Magnetic moments of NdCo9Si2 (I41/amd)

The starting structure is Materials Project mp-1191853.

VASP relaxed the atoms and the lattice in PBE, with PBE PAW potentials (Si, Co, Nd_3), a 520 eV cutoff, Gaussian smearing of 0.1 eV and 5×5×5 k-points along the computed cell's own vectors. The spins are collinear and spin–orbit coupling is left out, so no moment has an orbital part. An atom's moment is the part within a sphere round it, so the atoms' moments needn't add up to the cell's. In a test, such moments on V to Ni lay typically 0.2 to 0.4 μB from measured ordered moments.

Computing times, on virtual CPUs of a shared Intel Xeon server
Method | k-points | Work | Runs | Total CPU time
PBE (VASP) | 5×5×5 | 1 cell of 24 atoms, relaxed | 2 | 73 min
A total includes any relaxation, mostly from another method's geometry, and further runs for band edges, spin states, other properties or references, whose cells and meshes can differ.

The 4f electrons of Nd are frozen in the core, as in Nd³⁺, so no computed moment includes theirs. By Hund's rules the free ion has 3.27 μB, from spin and orbit together, and a crystal's field can lower that. The PBE formation energy is against the pure elements, each relaxed by the same method, and has no fitted corrections. In a test on known compounds, such values lay typically 0.05 eV per atom from measured enthalpies, and over 0.18 in one case of ten. It doesn't show whether the crystal is stable against other compounds.

Property | Method and value
Net spin moment of the 24-atom cell, without the 4f electrons of Nd | PBE gives 18.54 μB
Formation energy | PBE gives −0.284 eV/atom
Volume | PBE gives 12.38 Å³ per atom

In PBE the state given has parallel spins, and no gap or one of under 0.1 eV. Its spins started with sizes of 2.5 μB on Co. The crystal was relaxed from a start with parallel spins. No other order was tried, so the true one is left open. The relaxation kept the symmetry of the atoms and their starting spins. Any distortions of under 0.02 Å were then averaged out.

The crystal is tetragonal, I41/amd (No. 141, origin choice 1), with a = 9.711 Å, c = 6.303 Å. These and the sites are of the conventional cell, and the computed one has 24 atoms.

Element | Site | Position | Spin moment in PBE, without the 4f electrons of Nd (μB)
Si | 8d | 1/4, 0, 0.3750 | −0.06
Co | 4b | 0, 0, 1/2 | 0.97
Co | 32i | 0.2940, 0.1244, 0.0612 | 1.11
Nd | 4a | 0, 0, 0 | −0.14